Relaxed structures: CoSi2

Films of CoSi2 with (111) faces were cut to different thicknesses. Each has the bulk's composition, and bare surfaces. The in-plane lattice was held at the bulk's, and all atoms relaxed.

The (111) surface of CoSi2 (Fm-3m), 9.2 Å film, relaxed in r2SCAN (VASP):
9
Lattice="3.7572 0 0 -1.8786 3.2538 0 0 0 20.6685" pbc="T T F"
Si 0 0 6.586
Co 1.879 1.085 7.24
Si 0 2.169 8.033
Si 1.879 1.085 9.539
Co 0 2.169 10.334
Si 0 0 11.129
Si 0 2.169 12.636
Co 0 0 13.429
Si 1.879 1.085 14.082

The (111) surface of CoSi2 (Fm-3m), 12.3 Å film, relaxed in r2SCAN (VASP):
12
Lattice="3.7572 0 0 -1.8786 3.2538 0 0 0 23.7359" pbc="T T F"
Si 0 0 6.648
Co 1.879 1.085 7.295
Si 0 2.169 8.047
Si 1.879 1.085 9.58
Co 0 2.169 10.351
Si 0 0 11.08
Si 0 2.169 12.656
Co 0 0 13.385
Si 1.879 1.085 14.156
Si 0 0 15.689
Co 1.879 1.085 16.441
Si 0 2.169 17.088

The (111) surface of CoSi2 (Fm-3m), 15.3 Å film, relaxed in r2SCAN (VASP):
15
Lattice="3.7572 0 0 -1.8786 3.2538 0 0 0 26.8033" pbc="T T F"
Si 0 0 6.606
Co 1.879 1.085 7.26
Si 0 2.169 8.044
Si 1.879 1.085 9.551
Co 0 2.169 10.341
Si 0 0 11.097
Si 0 2.169 12.644
Co 0 0 13.402
Si 1.879 1.085 14.159
Si 0 0 15.706
Co 1.879 1.085 16.462
Si 0 2.169 17.252
Si 1.879 1.085 18.759
Co 0 2.169 19.543
Si 0 0 20.198

The (111) surface of CoSi2 (Fm-3m), 18.4 Å film, relaxed in r2SCAN (VASP):
18
Lattice="3.7572 0 0 -1.8786 3.2538 0 0 0 29.8707" pbc="T T F"
Si 0 0 6.613
Co 1.879 1.085 7.266
Si 0 2.169 8.037
Si 1.879 1.085 9.557
Co 0 2.169 10.34
Si 0 0 11.1
Si 0 2.169 12.642
Co 0 0 13.406
Si 1.879 1.085 14.162
Si 0 0 15.708
Co 1.879 1.085 16.465
Si 0 2.169 17.229
Si 1.879 1.085 18.771
Co 0 2.169 19.531
Si 0 0 20.313
Si 0 2.169 21.833
Co 0 0 22.604
Si 1.879 1.085 23.258
